Computed properties of Cs2MnI5Br (I4mm)

Cs2MnI5Br was modelled from Rb2MnCl5Br (I4mm) by replacing Cl by I, then replacing Rb by Cs.

How was it computed?
The geometry is from r2SCAN (our DFT code, 500 eV cutoff) under symmetry constraints. Values from the hybrid HSE03 (our DFT code) and PBEsol (our DFT code) follow a separate relaxation.

Computing times, on virtual CPUs of a shared AMD EPYC server
Method | k-points | One run
r2SCAN (our DFT code) | 6×6×6 | 4.2 min on 4 CPUs
PBEsol (our DFT code) | 6×6×6 | 2.4 min on 1 CPU
r2SCAN (our DFT code, second run) | 6×6×6 | 1.8 min on 2 CPUs
MS-PBEl (VASP) | 6×6×6 | not given
HSE03 (our DFT code) | 6×6×6 | 2.2 min on 16 CPUs
HSE06 (our DFT code) | 6×6×6 | 2.2 min on 16 CPUs
PBEsol+DMFT (w2dynamics) | 6×6×6 | not given
One run is the wall time to compute the 9-atom cell from scratch, at fixed geometry with those k-points, plus any analysis of its bands, orbitals and charges, which differs between methods. DMFT's k-points and times are for primitive cells, which can have fewer atoms, and one run covers its bands and all the iterations of its loop.

r2SCAN tends to overstate a metal's moments. The formation energy's elemental references include the Br2 molecule, the I2 molecule and antiferromagnetic fcc Mn. HSE03 tends to make a metal's bands too wide and its moments too large, so a GGA is often nearer to measurement. HSE03 is the screened hybrid HSE with about the range that was first printed for it, which is shorter than HSE06's. Bulk Cs2MnI5Br was computed with parallel spins. At its relaxed geometry under PBEsol, the lower of two antiparallel starts ends within 15 meV per magnetic atom, so the true order is left open.

Where are the atoms?
The crystal is tetragonal (I4mm). Its primitive cell in extended XYZ format, in Å:
9
Lattice="-4.0101 4.0101 5.7826 4.0101 -4.0101 5.7826 4.0101 4.0101 -5.7826" pbc="T T T"
I 0 0 11.323
I -1.935 1.935 8.645
I 1.935 1.935 8.645
I 1.935 -1.935 8.645
I 2.075 2.075 2.863
Mn 0 0 8.6
Br 0 0 6.127
Cs 4.01 0 5.764
Cs 0 4.01 5.764

What is known of its stability?
At 0 K, r2SCAN finds no imaginary vibration at the zone centre.

What does the calculation predict?
Property | r2SCAN | HSE03 | PBEsol
Formation energy (eV/atom) | −1.291 | n/a | −1.124
Spin moment per atom (μB) | 0.34 | 0.33 | 0.34
Volume per atom (Å³) | 41.33 | 42.94 | 38.09
Bulk modulus (GPa) | n/a | n/a | 11

It has no band gap in r2SCAN, and the states at the Fermi level are mainly I p. It has none in HSE03 either. MS-PBEl typically makes a semiconductor's gap 0.7 eV too narrow. MS-PBEl in the program VASP disagrees on the band gap, giving 0.44 eV. Dynamical mean-field theory (PBEsol+DMFT in w2dynamics; U = 6.8 eV and J = 0.76 eV on Mn d; a static U of 3 eV on Br p and 3 eV on I p) describes the paramagnet at 600 K. Such results depend on U and J, and a gap is typically 0.6 eV off. The paramagnet is an insulator, whose states are 1% Mn d just below the gap and 24% just above. It has a gap of about 0.4 eV and unscreened d moments of up to 3.7 μB.